Tetragonal Cs8K2Cu2O4TeS from first principles

Cs8K2Cu2O4TeS was derived from Cs4KCuO2Se (P4/mmm) by replacing Se by Te, then replacing 50% of the Te by S in an ordered pattern.

We optimised the atoms and lattice with plane-wave HSE06 in VASP, keeping the symmetry. For comparison we relaxed it with r2SCAN (VASP) and the machine-learned potential MACE-MPA-0+D3(BJ).

Computing times, on virtual CPUs of a shared Intel Xeon server
Method | k-points | One run
HSE06 (VASP) | 2×2×2 | 8.9 min on 16 CPUs
r2SCAN (VASP) | 3×3×3 | 6.1 min on 16 CPUs
DSH (VASP) | 2×2×2 | 7.5 min on 16 CPUs
MACE-MPA-0+D3(BJ) | n/a | under 1 s on 1 CPU
One run is the wall time to compute the 18-atom cell from scratch, at fixed geometry with those k-points, plus any analysis of its bands, orbitals and charges, which differs between methods. One run of DSH (VASP) leaves out the run for its permittivity. Semilocal runs correct the energies, forces and stresses of HSE06 (VASP) for a coarse k-mesh, and a single run's time leaves them out.

Spin-orbit coupling is left out of the properties listed below, though the crystal holds Te. The formation energy's elemental references include the S8 molecule. The HSE06 k-mesh is coarse, which can put its gap about 0.05 eV off.

data_Cs8K2Cu2O4TeS
_symmetry_space_group_name_H-M 'I4/mmm'
_symmetry_Int_Tables_number 139
_cell_length_a 8.462
_cell_length_b 8.462
_cell_length_c 17.685
_cell_angle_alpha 90
_cell_angle_beta 90
_cell_angle_gamma 90
loop_
_atom_site_label
_atom_site_fract_x
_atom_site_fract_y
_atom_site_fract_z
O1 0 0.5 0.148
K1 0 0.5 0
Cu1 0 0.5 0.25
S1 0 0 0
Te1 0 0 0.5
Cs1 0.2395 0.2395 0.13

At 0 K, MACE-MPA-0+D3(BJ) finds it unstable, with imaginary vibration at the zone centre (down to 41i cm⁻¹).

Method | Band gap (eV) | Formation energy (eV/atom) | Volume per atom (Å³) | Bulk modulus (GPa)
HSE06 | 2.11 | −1.047 | 35.18 | n/a
r2SCAN | 1.10 | −1.181 | 34.97 | n/a
MACE-MPA-0+D3(BJ) | n/a | −1.097 | 34.42 | 23

In HSE06 the gap is nearly direct in this ordered cell; the valence edge is mainly O p and Cu d; the conduction edge is mainly Cu d and Cs s. The hybrid DSH in the program VASP disagrees on the band gap, giving 3.83 eV. GAM typically makes a semiconductor's gap 0.7 eV too narrow. GAM in the program VASP disagrees on the band gap, giving 0.53 eV.